Computed properties of AgBiSbI (R3m)

This crystal was built from AgBiPI (R3m; itself made from SnTe by substitution) by replacing P by Sb.

Method
We optimised the atoms and lattice with plane-wave PBE+D3(BJ), keeping the symmetry. For comparison we relaxed it with the machine-learned potential MACE-MPA-0+D3(BJ) and r2SCAN+D4.

Computing times, on virtual CPUs of a shared Intel Xeon (Granite Rapids) server
Method | k-points | One run
PBE+D3(BJ) | 8×8×8 | 79 s on 1 CPU
r2SCAN+D4 | 8×8×8 | 87 s on 1 CPU
MACE-MPA-0+D3(BJ) | n/a | under 1 s on 1 CPU
One run is the wall time to compute the 4-atom cell from scratch, at fixed geometry with those k-points, plus any analysis of its bands, orbitals and charges, which differs between methods.

Spin-orbit coupling is left out of the properties listed below, though the crystal holds Bi and I. The formation energy's elemental references include the I2 molecule.

Structure
The crystal is trigonal (R3m). Its primitive cell in extended XYZ format, in Å:
4
Lattice="-4.2845 0 0 2.1423 -3.7105 0 2.1423 1.2368 7.5981" pbc="T T T"
Sb 0 0 5.593
Ag 2.142 -1.237 3.854
I 0 -2.474 2.254
Bi 0 -2.474 7.294

Ag has 3 I at 2.95 and 3 Sb at 3.02 Å; Bi has 3 Sb at 3.00 Å.

Stability
At 0 K, PBE+D3(BJ) finds no imaginary vibration at the zone centre.

Properties
Property | PBE+D3(BJ) | MACE-MPA-0+D3(BJ) | r2SCAN+D4
Band gap (eV) | 0.00 | n/a | 0.29
Formation energy (eV/atom) | −0.174 | −0.197 | −0.200
Volume per atom (Å³) | 30.20 | 31.23 | 31.45
Bulk modulus (GPa) | 36 | 26 | n/a
Highest TO phonon at Γ (cm⁻¹) | 151 | 127 | 158

It has no band gap in PBE+D3(BJ).